KBaI3 (P4/mbm)

This crystal was modelled from RbSrCl3 (P4/mbm) by replacing Rb by K, then replacing Cl by I, then replacing Sr by Ba.

We optimised the atoms and lattice with plane-wave r2SCAN in VASP, keeping the symmetry. We then ran PBEsol (Quantum ESPRESSO) on the result. For comparison we relaxed it with PBE (GPAW) and the machine-learned potential PET-MAD-S 1.6.

Computing times, on virtual CPUs of a shared server
Method | k-points | One run
r2SCAN (VASP) | 3×3×4 | not given
r2SCAN (GPAW) | 3×3×4 | 12 min on 8 CPUs
PBE (GPAW) | 3×3×4 | 3.5 min on 2 CPUs
PBEsol (Quantum ESPRESSO) | 3×3×4 | not given
rSCAN (Quantum ESPRESSO) | 3×3×4 | not given
HSE06@PBE (GPAW) | 2×2×2 | 70 s on 4 CPUs
PET-MAD-S 1.6 | n/a | under 1 s on 1 CPU
One run is the wall time to compute the 10-atom cell from scratch, at fixed geometry with those k-points, plus any analysis of its bands, orbitals and charges, which differs between methods.

A machine-learned potential finds that this structure, once disturbed, distorts and gains at least 47 meV per atom. Spin-orbit coupling is left out of the properties listed below, though the crystal holds I. The formation energy's elemental references include the I2 molecule.

The crystal is tetragonal (P4/mbm). Its primitive cell in POSCAR format:
KBaI3
1.0
9.0676 0 0
0 9.0676 0
0 0 6.6853
I K Ba
6 2 2
Direct
0 0 0
0.5 0.5 0
0.6589 0.1589 0.5
0.3411 0.8411 0.5
0.1589 0.3411 0.5
0.8411 0.6589 0.5
0.5 0 0
0 0.5 0
0 0 0.5
0.5 0.5 0.5

K has 8 I at 3.91 to 4.53 Å; Ba has 6 I at 3.34 to 3.41 Å.

Property | r2SCAN | PBE | PET-MAD-S 1.6 | PBEsol
Band gap (eV) | 3.90 | 3.30 | n/a | 3.26
Formation energy (eV/atom) | −1.971 | −1.738 | −1.981 | n/a
Volume per atom (Å³) | 54.97 | 56.15 | 54.33 | n/a
Harmonic-mean electron mass (m_e) | 0.401 | n/a | n/a | n/a
Highest TO phonon at Γ (cm⁻¹) | n/a | 123 | 133 | n/a

In r2SCAN the gap is direct; the valence edge is mainly I p; the conduction edge is mainly I s and K s.

At 0 K, PBE finds it unstable, with imaginary vibration at the zone centre (down to 36i cm⁻¹).